Relaxed structures: IrGeSe

The outermost plane of Se on both faces of a (001) film of IrGeSe was replaced by S or Te. The film has 30 atoms in its cell. They relaxed, at the in-plane lattice that an earlier step gave it.

A (001) film of IrGeSe, about 14 Å thick (on the ordered crystal's own axes), relaxed in PBEsol:
30
Lattice="6.1002 0 0 -0.0006 6.1267 0 0 0 25.8321" pbc="T T F"
Se 4.621 1.932 6.531
Ge 6.012 4.97 7.07
Ir 0.767 2.818 7.155
Ge 3.011 3.636 7.541
Ir 3.943 5.946 7.553
Se 1.592 0.615 7.832
Ge 6.076 3.089 9.437
Se 4.649 0.358 9.743
Ir 3.917 4.16 9.832
Ir 0.87 0.961 10.31
Se 1.614 4.774 10.401
Ge 3.05 2.004 10.8
Se 4.632 4.45 12.213
Ge 6.096 1.515 12.522
Ir 0.874 5.354 12.651
Ir 3.924 2.282 13.18
Ge 3.045 6.12 13.31
Se 1.582 3.186 13.618
Ge 0 5.632 15.032
Se 4.664 2.861 15.431
Ir 3.921 0.548 15.522
Ir 0.867 3.475 16
Se 1.599 1.151 16.089
Ge 3.026 4.546 16.395
Se 4.642 0.894 18
Ir 0.894 1.69 18.279
Ge 6.062 3.999 18.291
Ir 3.818 4.818 18.677
Ge 2.963 2.665 18.762
Se 1.571 5.704 19.301

A (001) film of IrGeSe, about 14 Å thick (on the ordered crystal's own axes), with S for the outermost Se, relaxed in PBEsol:
30
Lattice="6.1002 0 0 -0.0006 6.1267 0 0 0 25.7895" pbc="T T F"
S 4.649 1.936 6.71
Ge 6.013 4.961 7.038
Ir 0.733 2.793 7.152
Ge 3.026 3.611 7.503
Ir 3.969 5.985 7.528
Se 1.6 0.605 7.806
Ge 6.07 3.091 9.434
Se 4.646 0.349 9.734
Ir 3.911 4.161 9.808
Ir 0.865 0.96 10.293
Se 1.609 4.776 10.375
Ge 3.046 2.004 10.779
Se 4.627 4.449 12.192
Ge 6.091 1.515 12.504
Ir 0.869 5.353 12.63
Ir 3.92 2.282 13.16
Ge 3.041 6.12 13.286
Se 1.577 3.187 13.598
Ge 6.096 5.632 15.011
Se 4.66 2.86 15.414
Ir 3.916 0.549 15.497
Ir 0.861 3.475 15.982
Se 1.596 1.159 16.056
Ge 3.02 4.544 16.356
Se 4.651 0.904 17.984
Ir 0.919 1.651 18.262
Ge 6.077 4.024 18.286
Ir 3.783 4.842 18.638
Ge 2.964 2.675 18.751
S 1.599 5.7 19.08

A (001) film of IrGeSe, about 14 Å thick (on the ordered crystal's own axes), with Te for the outermost Se, relaxed in PBEsol:
30
Lattice="6.1002 0 0 -0.0006 6.1267 0 0 0 25.7895" pbc="T T F"
Te 4.589 1.913 6.194
Ir 0.786 2.841 7.1
Ge 6.006 4.983 7.062
Ge 2.996 3.661 7.54
Ir 3.917 5.929 7.532
Se 1.579 0.63 7.819
Ge 6.086 3.085 9.392
Se 4.655 0.366 9.708
Ir 3.927 4.157 9.812
Ir 0.879 0.961 10.284
Se 1.622 4.772 10.384
Ge 3.059 2.003 10.779
Se 4.642 4.451 12.191
Ge 0.003 1.515 12.499
Ir 0.881 5.354 12.631
Ir 3.932 2.281 13.158
Ge 3.052 6.12 13.291
Se 1.592 3.185 13.598
Ge 0.008 5.633 15.011
Se 4.672 2.864 15.405
Ir 3.929 0.547 15.505
Ir 0.878 3.478 15.978
Se 1.605 1.143 16.081
Ge 3.035 4.55 16.398
Se 4.629 0.879 17.971
Ge 6.047 3.974 18.249
Ir 0.867 1.706 18.258
Ge 2.956 2.652 18.727
Ir 3.837 4.794 18.69
Te 1.539 5.723 19.595
